Crystal record: GdDy2NbO7 (Cmcm)

The starting structure is that of Dy2YTaO7 (Cmcm), with Y replaced by Gd, and Ta replaced by Nb.

Method
VASP relaxed the atoms and the lattice in PBE+U, with PBE PAW potentials (O, Nb_pv, Gd, Dy_3), a 520 eV cutoff, Gaussian smearing of 0.05 eV, U = 6 eV on Gd f and 4×4×3 k-points along the computed cell's own vectors. The spins are collinear and spin–orbit coupling is left out, so no moment has an orbital part. An atom's moment is the part within a sphere round it, so the atoms' moments needn't add up to the cell's. In a test, a search of spin orders like the one below ended with antiparallel spins for three in four known antiferromagnets, and with parallel ones for seven in eight ferromagnets.

Computing times, on virtual CPUs of a shared Intel Xeon server
Method | k-points | Work | Runs | Total CPU time
PBE+U (VASP) | 4×4×3 | 1 cell of 22 atoms, relaxed | 3 | 1.9 h
A total includes any relaxation, mostly from another method's geometry, and further runs for band edges, spin states, other properties or references, whose cells and meshes can differ.

The 4f electrons of Dy are frozen in the core, as in Dy³⁺, so no computed moment includes theirs. By Hund's rules the free ion has 10 μB, from spin and orbit together, and a crystal's field can lower that. The PBE+U formation energy is against the pure elements, each relaxed by the same method. It includes the fitted corrections of Wang et al. (2021) that the Materials Project uses: −0.687 eV for each O. In a test on known compounds, such values lay typically 0.05 eV per atom from measured enthalpies, and over 0.18 in one case of ten. It doesn't show whether the crystal is stable against other compounds.

Structure
The crystal is orthorhombic (Cmcm). Its 22-atom cell in JSON:
{"lattice_angstrom": [[3.7497, -5.2907, 0.0], [3.7497, 5.2907, 0.0], [0.0, 0.0, 7.5692]], "species": ["O", "O", "O", "O", "O", "O", "O", "O", "O", "O", "O", "O", "O", "O", "Nb", "Nb", "Gd", "Gd", "Dy", "Dy", "Dy", "Dy"], "fractional": [[0.0699, 0.9301, 0.25], [0.9301, 0.0699, 0.75], [0.3225, 0.0717, 0.5334], [0.9283, 0.6775, 0.9666], [0.6775, 0.9283, 0.0334], [0.0717, 0.3225, 0.4666], [0.6394, 0.3606, 0.75], [0.3606, 0.6394, 0.25], [0.6321, 0.3679, 0.25], [0.3679, 0.6321, 0.75], [0.9283, 0.6775, 0.5334], [0.3225, 0.0717, 0.9666], [0.0717, 0.3225, 0.0334], [0.6775, 0.9283, 0.4666], [0.0, 0.0, 0.5], [0.0, 0.0, 0.0], [0.5, 0.5, 0.5], [0.5, 0.5, 0.0], [0.4644, 0.9992, 0.25], [0.0008, 0.5356, 0.25], [0.5356, 0.0008, 0.75], [0.9992, 0.4644, 0.75]]}

Spin moments in μB, without the 4f electrons of Dy, in the same order of atoms:
PBE+U: 0.00 0.00 0.00 0.00 0.00 0.00 −0.01 −0.01 −0.02 −0.02 0.00 0.00 0.00 0.00 0.00 0.00 6.84 6.84 0.00 0.00 0.00 0.00

Results
Property | Method and value
Net spin moment of the 22-atom cell, without the 4f electrons of Dy | PBE+U gives 14.00 μB
Formation energy | PBE+U gives −3.744 eV/atom
Volume | PBE+U gives 13.65 Å³ per atom

In PBE+U the state given has parallel spins, and a gap at the computed k-points. Its spins started with sizes of 0.6 μB on Nb and 7 μB on Gd. The crystal was first relaxed from a start with parallel spins, and one other pattern of signs was then tried at that geometry. The first state is the one given. The other had antiparallel spins that cancel, and lay within 1 meV per atom of Gd of it, above or below. So small a difference leaves the true order open. The relaxation kept the symmetry of the atoms and their starting spins. Any distortions of under 0.02 Å were then averaged out.